Al5GaAsP5 (R3)

This crystal was built from Ga6AsSb5 (R3; itself made from GaSb by substitution) by replacing Sb by P, then replacing 83.3% of the Ga by Al in an ordered pattern.

How was it computed?
r2SCAN: meta-GGA DFT (VASP), gave the structure
HSE06: hybrid DFT (VASP), at the r2SCAN geometry
PBEsol: plane-wave DFT (VASP), relaxed for itself

Computing times, on virtual CPUs of a shared Intel Xeon server
Method | k-points | One run
r2SCAN (VASP) | 5×5×5 | 5.3 min on 1 CPU
PBEsol (VASP) | 5×5×5 | 3.6 min on 1 CPU
B1WC (VASP) | 3×3×3 | 69 s on 12 CPUs
HSE06 (VASP) | 3×3×3 | 2 min on 12 CPUs
One run is the wall time to compute the 12-atom cell from scratch, at fixed geometry with those k-points, plus any analysis of its bands, orbitals and charges, which differs between methods.

The formation energy's elemental references include orthorhombic P. Optical values are for the mean permittivity over polarisations, from direct transitions, broadened by 0.1 eV or more, and lack excitons, local fields and phonons. They have a k-mesh of their own (8×8×8), which can leave them a few per cent off. For HSE06 they come from the transitions of r2SCAN, all moved by the difference between the direct gaps, which can jump by a few tenths of an eV where that gap changes its k-point or its bands. The onset of absorption is not the band gap. In tests on known crystals, it was typically 23% too low in PBEsol and 8% too low in r2SCAN, but 9% too high with the hybrid HSE06. In tests on transparent crystals, the index at 589 nm was typically 11% too high in PBEsol and 6% too high in r2SCAN, and 3 or 4% off with the hybrid HSE06.

Where are the atoms?
data_Al5GaAsP5
_symmetry_space_group_name_H-M 'R3'
_symmetry_Int_Tables_number 146
_cell_length_a 6.723
_cell_length_b 6.723
_cell_length_c 19.155
_cell_angle_alpha 90
_cell_angle_beta 90
_cell_angle_gamma 120
loop_
_atom_site_label
_atom_site_fract_x
_atom_site_fract_y
_atom_site_fract_z
Al1 0.007 0.3315 0.1675
Al2 0 0 0.999
Al3 0 0 0.6643
Ga1 0 0 0.3348
As1 0 0 0.7917
P1 0.0001 0.3313 0.2916
P2 0 0 0.1237
P3 0 0 0.4591

What does the calculation predict?
Band gap (eV): r2SCAN gives 2.12, HSE06 gives 2.52, PBEsol gives 1.66
Formation energy (eV/atom): r2SCAN gives −0.680, PBEsol gives −0.514
Volume per atom (Å³): r2SCAN gives 20.83, PBEsol gives 20.79
Onset of strong absorption (10 per μm), in eV: r2SCAN gives 3.48, HSE06 gives 3.82, PBEsol gives 2.95
Reflectance at 589 nm (%): r2SCAN gives 26.4, HSE06 gives 24.7, PBEsol gives 31.2

In r2SCAN the gap is indirect; the valence edge is mainly P p.

What is known of its stability?
At 0 K, the machine-learned potential PET-MAD-S 1.6+D3(BJ) finds no imaginary vibration at the zone centre. Its r2SCAN energy of mixing from Ga6AsP5 and Al6AsP5 in the R3 structure is +4 meV/atom.